Monoclinic Ge7S5Se2 from first principles

Ge7S5Se2 was derived from Pb7S5Se2 (C2/m; itself made from PbS by substitution) by replacing Pb by Ge.

How was it computed?
Structure relaxed by r2SCAN in a DFT program. Relaxed separately: PBEsol and the machine-learned potential MACE-MPA-0.

Computing times, on virtual CPUs of a shared AMD EPYC server
Method | k-points | One run
r2SCAN | 9×9×4 | 2.2 min on 2 CPUs
PBEsol | 9×9×4 | 90 s on 2 CPUs
MACE-MPA-0 | n/a | under 1 s on 1 CPU
One run is the wall time to compute the 14-atom cell from scratch, at fixed geometry with those k-points, plus any analysis of its bands, orbitals and charges, which differs between methods.

A machine-learned potential finds that this structure, once disturbed, distorts and gains at least 40 meV per atom. The formation energy's elemental references include the S8 molecule.

Where are the atoms?
The crystal is monoclinic (C2/m). Its primitive cell in extended XYZ format, in Å:
14
Lattice="-3.8644 0 0 1.9322 8.4305 0.0041 0 -3.5528 -8.7923" pbc="T T T"
S -1.932 0 0
S -1.932 1.797 -7.454
S 0 4.002 -5.058
S -1.932 0.876 -3.73
S 0 3.081 -1.334
Se 0 -1.314 -6.327
Se -1.932 6.191 -2.461
Ge -1.932 -0.978 -8.228
Ge -1.932 4.366 -6.87
Ge 0 1.43 -5.684
Ge -1.932 -1.776 -4.396
Ge -1.932 3.447 -3.104
Ge 0 0.511 -1.919
Ge 0 5.856 -0.56

What does the calculation predict?
Method | Formation energy (eV/atom) | Volume per atom (Å³)
r2SCAN | −0.144 | 20.46
PBEsol | −0.266 | 19.72
MACE-MPA-0 | −0.202 | 21.00

It has no band gap in r2SCAN.

What is known of its stability?
At 0 K, MACE-MPA-0 finds it unstable, with imaginary vibration at the zone centre (down to 83i cm⁻¹).